Relaxed structures: Ca3Ag3P2Bi

In Ca3Ag3P2Bi, one P atom in 6 (next to 3 Ag and 6 Ca) was replaced by Si, Ge or Se. All runs used one cell of 27 atoms, in which the atoms and the lattice relaxed.

Ca3Ag3P2Bi (P3), relaxed in PBE (VASP):
{"group": "P3", "cell": {"a": 7.321, "c": 4.343}, "sites": [["Ag", "3d", 0.0188, 0.7689, 0.9998], ["Bi", "1c", "2/3", "1/3", 0.0001], ["Ca", "3d", 0.0186, 0.4103, 0.5001], ["P", "1a", 0, 0, 0.5], ["P", "1b", "1/3", "2/3", 0.0001]]}

Si substituting for P (next to 3 Ag and 6 Ca) in Ca3Ag3P2Bi (P3), 1 in 6, relaxed in PBE (VASP):
{"group": "R3", "cell": {"a": 12.724, "c": 13.02}, "sites": [["Ag", "9b", 0.1568, 0.7365, 0.6653], ["Ag", "9b", 0.1597, 0.7396, 0.3354], ["Ag", "9b", 0.1654, 0.7339, 0.999], ["Bi", "9b", 0.0005, 0.3343, 0.6666], ["Ca", "9b", 0.0655, 0.1891, 0.8332], ["Ca", "9b", 0.0658, 0.1896, 0.1639], ["Ca", "9b", 0.0663, 0.1896, 0.5028], ["P", "3a", 0, 0, 0.6688], ["P", "3a", 0, 0, 0.9978], ["P", "9b", 0.0001, 0.6658, 0.5004], ["Si", "3a", 0, 0, 0.3336]]}

Ge substituting for P (next to 3 Ag and 6 Ca) in Ca3Ag3P2Bi (P3), 1 in 6, relaxed in PBE (VASP):
{"group": "R3", "cell": {"a": 12.75, "c": 13.016}, "sites": [["Ag", "9b", 0.1581, 0.7376, 0.3322], ["Ag", "9b", 0.1602, 0.7393, 0.0021], ["Ag", "9b", 0.161, 0.736, 0.6654], ["Bi", "9b", 0.0003, 0.3341, 0.3333], ["Ca", "9b", 0.0653, 0.1888, 0.4999], ["Ca", "9b", 0.0667, 0.19, 0.8307], ["Ca", "9b", 0.0669, 0.19, 0.1692], ["Ge", "3a", 0, 0, 0.0002], ["P", "3a", 0, 0, 0.3353], ["P", "3a", 0, 0, 0.6646], ["P", "9b", 0.0007, 0.6683, 0.5003]]}

Se substituting for P (next to 3 Ag and 6 Ca) in Ca3Ag3P2Bi (P3), 1 in 6, relaxed in PBE (VASP):
{"group": "R3", "cell": {"a": 12.792, "c": 13.092}, "sites": [["Ag", "9b", 0.1445, 0.7431, 0.9984], ["Ag", "9b", 0.1605, 0.7349, 0.3336], ["Ag", "9b", 0.1682, 0.7443, 0.6679], ["Bi", "9b", 0.0017, 0.3307, 0.3335], ["Ca", "9b", 0.0655, 0.1901, 0.8334], ["Ca", "9b", 0.0699, 0.1948, 0.5022], ["Ca", "9b", 0.0711, 0.1952, 0.1648], ["P", "3a", 0, 0, 0.0024], ["P", "3a", 0, 0, 0.6647], ["P", "9b", 0.003, 0.667, 0.4994], ["Se", "3a", 0, 0, 0.3333]]}
